Relaxed structures: MoSeTe

In MoSeTe, one Se atom in 8 was replaced by Cl, As or Sb. All runs used one cell of 24 atoms, in which the atoms and the lattice relaxed.

Cl substituting for Se in MoSeTe (P-6m2), 1 in 8, relaxed in PBE+D3(BJ) (GPAW):
{"group": "P3m1", "cell": {"a": 6.763, "c": 13.124}, "sites": [["Cl", "1a", 0, 0, 0.6204], ["Mo", "1a", 0, 0, 0.0002], ["Mo", "1c", "2/3", "1/3", 0.4996], ["Mo", "3d", 0.1661, 0.3321, 0.5007], ["Mo", "3d", 0.5001, 0.0003, 0.9999], ["Se", "1a", 0, 0, 0.3754], ["Se", "3d", 0.0034, 0.5017, 0.376], ["Se", "3d", 0.5004, 0.0008, 0.6248], ["Te", "1c", "2/3", "1/3", 0.1417], ["Te", "1c", "2/3", "1/3", 0.8583], ["Te", "3d", 0.1665, 0.333, 0.8586], ["Te", "3d", 0.1667, 0.3335, 0.1414]]}

As substituting for Se in MoSeTe (P-6m2), 1 in 8, spin-polarized, relaxed in PBE+D3(BJ) (GPAW):
{"group": "P3m1", "cell": {"a": 6.784, "c": 12.876}, "sites": [["As", "1a", 0, 0, 0.6288], ["Mo", "1a", 0, 0, 0.9994], ["Mo", "1c", "2/3", "1/3", 0.5012], ["Mo", "3d", 0.0004, 0.5002, 0.999], ["Mo", "3d", 0.1667, 0.3334, 0.5006], ["Se", "1a", 0, 0, 0.3753], ["Se", "3d", 0.001, 0.5005, 0.6269], ["Se", "3d", 0.5008, 0.0016, 0.3744], ["Te", "1c", "2/3", "1/3", 0.1426], ["Te", "1c", "2/3", "1/3", 0.8557], ["Te", "3d", 0.1659, 0.3318, 0.8551], ["Te", "3d", 0.1668, 0.3335, 0.1429]]}

Sb substituting for Se in MoSeTe (P-6m2), 1 in 8, relaxed in PBE+D3(BJ) (GPAW):
{"group": "P3m1", "cell": {"a": 6.814, "c": 12.945}, "sites": [["Mo", "1a", 0, 0, 0.0001], ["Mo", "1c", "2/3", "1/3", 0.499], ["Mo", "3d", 0.17, 0.34, 0.4973], ["Mo", "3d", 0.5005, 0.001, 0.0003], ["Sb", "1a", 0, 0, 0.6407], ["Se", "1a", 0, 0, 0.3771], ["Se", "3d", 0.0015, 0.5008, 0.6238], ["Se", "3d", 0.5014, 0.0028, 0.3721], ["Te", "1c", "2/3", "1/3", 0.1428], ["Te", "1c", "2/3", "1/3", 0.8572], ["Te", "3d", 0.1664, 0.3328, 0.8582], ["Te", "3d", 0.1666, 0.3333, 0.1426]]}
